Crystal record: Mg4PtCu3 (P4/mmm)

This crystal was derived from Mg4IrCu3 (P4/mmm) by replacing Ir by Pt.

Method
The geometry is from r2SCAN (our DFT code, 500 eV cutoff) under symmetry constraints. Values from the hybrid HSE06 (our DFT code), PBEsol (our DFT code) and the machine-learned potential SevenNet-0 follow a separate relaxation.

Computing times, on virtual CPUs of a shared AMD EPYC server
Method | k-points | One run
r2SCAN (our DFT code) | 8×8×6 | 65 s on 1 CPU
r2SCAN (VASP) | 8×8×6 | not given
PBEsol (our DFT code) | 8×8×6 | 37 s on 1 CPU
LAK (VASP) | 8×8×6 | not given
r2SCAN-L (VASP) | 8×8×6 | not given
HSE06 (our DFT code) | 7×7×5 | 33 s on 6 CPUs
SevenNet-0 | n/a | under 1 s on 1 CPU
One run is the wall time to compute the 8-atom cell from scratch, at fixed geometry with those k-points, plus any analysis of its bands, orbitals and charges, which differs between methods.

HSE06 tends to make a metal's bands too wide and its moments too large, so a GGA is often nearer to measurement. The density of states is a broadened average over interpolated bands, and can be 20% or more from the value at the Fermi level itself.

Structure
Tetragonal, P4/mmm (No. 123), with a = 4.433 Å, c = 6.215 Å
Mg 4i (0, 1/2, 0.250)
Cu 1b (0, 0, 1/2), 1c (1/2, 1/2, 0), 1d (1/2, 1/2, 1/2)
Pt 1a (0, 0, 0)

Properties
Property | Method and value
Formation energy (eV/atom) | r2SCAN gives −0.290, HSE06 gives −0.340, PBEsol gives −0.262, SevenNet-0 gives −0.302
Volume per atom (Å³) | r2SCAN gives 15.27, HSE06 gives 15.71, PBEsol gives 15.14, SevenNet-0 gives 15.71
Bulk modulus (GPa) | r2SCAN gives 89, HSE06 gives 78, PBEsol gives 89, SevenNet-0 gives 82
Density of states at E_F (states/eV per atom) | r2SCAN gives 0.29, HSE06 gives 0.25, PBEsol gives 0.30
Shear modulus (GPa) | r2SCAN gives 42, PBEsol gives 41, SevenNet-0 gives 19
Debye temperature from elasticity (K) | r2SCAN gives 338, PBEsol gives 335, SevenNet-0 gives 234
Highest phonon at Γ (cm⁻¹) | HSE06 gives 288, PBEsol gives 308, SevenNet-0 gives 283

It has no band gap in r2SCAN. It has none in HSE06 either.

Stability
At 0 K, PBEsol finds no imaginary vibration at the zone centre.